Relaxed structures: RhCo2Ni

In RhCo2Ni, a fraction x of the Co atoms was replaced by Cu. Every composition used one cell of 8 atoms with 4 of these sites, and the atoms and the lattice relaxed.

RhCoCuNi (Pmm2), spin-polarized, relaxed in PBE:
{"group": "Pmm2", "cell": {"a": 2.612, "b": 4.202, "c": 4.449}, "sites": [["Co", "1a", 0, 0, 0.839], ["Cu", "1d", 0.5, 0.5, 0.6594], ["Ni", "1c", 0.5, 0, 0.3431], ["Rh", "1b", 0, 0.5, 0.1585]]}

RhCu2Ni (Pmm2), relaxed in PBE:
{"group": "Pmm2", "cell": {"a": 2.62, "b": 4.232, "c": 4.453}, "sites": [["Cu", "1b", 0, 0.5, 0.68], ["Cu", "1c", 0.5, 0, 0.8172], ["Ni", "1a", 0, 0, 0.3179], ["Rh", "1d", 0.5, 0.5, 0.1849]]}
